Relaxed structures: Mg4AlNbO8

In Mg4AlNbO8, every Al atom was replaced by Ga or In. Each began in the structure of Mg4AlNbO8, and the atoms and the lattice relaxed within its symmetry.

Mg4AlNbO8 (F-43m), relaxed in PBEsol (VASP):
{"group": "F-43m", "cell": {"a": 8.364}, "sites": [["Al", "4d", 0.25, 0.25, 0.75], ["Mg", "16e", 0.1203, 0.1203, 0.1203], ["Nb", "4b", 0, 0, 0.5], ["O", "16e", 0.125, 0.125, 0.875], ["O", "16e", 0.1284, 0.1284, 0.3716]]}

Mg4AlNbO8 (F-43m), relaxed in LAK (VASP):
{"group": "F-43m", "cell": {"a": 8.373}, "sites": [["Al", "4d", 0.25, 0.25, 0.75], ["Mg", "16e", 0.1203, 0.1203, 0.1203], ["Nb", "4b", 0, 0, 0.5], ["O", "16e", 0.1251, 0.1251, 0.8749], ["O", "16e", 0.1288, 0.1288, 0.3712]]}

Mg4AlNbO8 (F-43m), relaxed in LDA (SIESTA):
{"group": "F-43m", "cell": {"a": 8.304}, "sites": [["Al", "4d", 0.25, 0.25, 0.75], ["Mg", "16e", 0.1204, 0.1204, 0.1204], ["Nb", "4b", 0, 0, 0.5], ["O", "16e", 0.1249, 0.1249, 0.8751], ["O", "16e", 0.1292, 0.1292, 0.3708]]}

Mg4GaNbO8 (F-43m), relaxed in PBEsol (VASP):
{"group": "F-43m", "cell": {"a": 8.423}, "sites": [["Ga", "4d", 0.25, 0.25, 0.75], ["Mg", "16e", 0.1205, 0.1205, 0.1205], ["Nb", "4b", 0, 0, 0.5], ["O", "16e", 0.1215, 0.1215, 0.8785], ["O", "16e", 0.1278, 0.1278, 0.3722]]}

Mg4InNbO8 (F-43m), relaxed in PBEsol (VASP):
{"group": "F-43m", "cell": {"a": 8.615}, "sites": [["In", "4d", 0.25, 0.25, 0.75], ["Mg", "16e", 0.1193, 0.1193, 0.1193], ["Nb", "4b", 0, 0, 0.5], ["O", "16e", 0.1138, 0.1138, 0.8862], ["O", "16e", 0.1258, 0.1258, 0.3742]]}

Mg4InNbO8 (F-43m), relaxed in LAK (VASP):
{"group": "F-43m", "cell": {"a": 8.651}, "sites": [["In", "4d", 0.25, 0.25, 0.75], ["Mg", "16e", 0.1188, 0.1188, 0.1188], ["Nb", "4b", 0, 0, 0.5], ["O", "16e", 0.1135, 0.1135, 0.8865], ["O", "16e", 0.126, 0.126, 0.374]]}

Mg4InNbO8 (F-43m), relaxed in LDA (SIESTA):
{"group": "F-43m", "cell": {"a": 8.559}, "sites": [["In", "4d", 0.25, 0.25, 0.75], ["Mg", "16e", 0.1196, 0.1196, 0.1196], ["Nb", "4b", 0, 0, 0.5], ["O", "16e", 0.1136, 0.1136, 0.8864], ["O", "16e", 0.1266, 0.1266, 0.3734]]}
